Relaxed structures: Co3S4

Shear strain was applied to Co3S4 between [110] and [001]. The strain is the decrease of the right angle between them, in hundredths of a radian. Only the atoms relaxed in the strained cells.

Co3S4 (Fd-3m), +1.2% shear strain between [110] and [001], relaxed in PBE (VASP):
{"group": "C2/m", "cell": {"a": 11.311, "b": 6.568, "c": 6.568, "beta": 124.81}, "sites": [["Co", "2b", 0, 0.5, 0], ["Co", "2d", 0, 0.5, 0.5], ["Co", "4e", 0.25, 0.25, 0], ["Co", "4i", 0.125, 0, 0.3767], ["S", "4i", 0.2427, 0.5, 0.7572], ["S", "4i", 0.2428, 0.5, 0.2284], ["S", "8j", 0.0072, 0.2645, 0.7571]]}

Co3S4 (Fd-3m), +2.4% shear strain between [110] and [001], relaxed in PBE (VASP):
{"group": "C2/m", "cell": {"a": 11.247, "b": 6.568, "c": 6.568, "beta": 124.35}, "sites": [["Co", "2b", 0, 0.5, 0], ["Co", "2d", 0, 0.5, 0.5], ["Co", "4e", 0.25, 0.25, 0], ["Co", "4i", 0.1249, 0, 0.3785], ["S", "4i", 0.2426, 0.5, 0.7572], ["S", "4i", 0.2429, 0.5, 0.2285], ["S", "8j", 0.0073, 0.2645, 0.757]]}

Co3S4 (Fd-3m), +3.6% shear strain between [110] and [001], relaxed in PBE (VASP):
{"group": "C2/m", "cell": {"a": 11.182, "b": 6.568, "c": 6.569, "beta": 123.88}, "sites": [["Co", "2b", 0, 0.5, 0], ["Co", "2d", 0, 0.5, 0.5], ["Co", "4e", 0.25, 0.25, 0], ["Co", "4i", 0.1247, 0, 0.3802], ["S", "4i", 0.2426, 0.5, 0.7571], ["S", "4i", 0.243, 0.5, 0.2286], ["S", "8j", 0.0073, 0.2646, 0.7569]]}
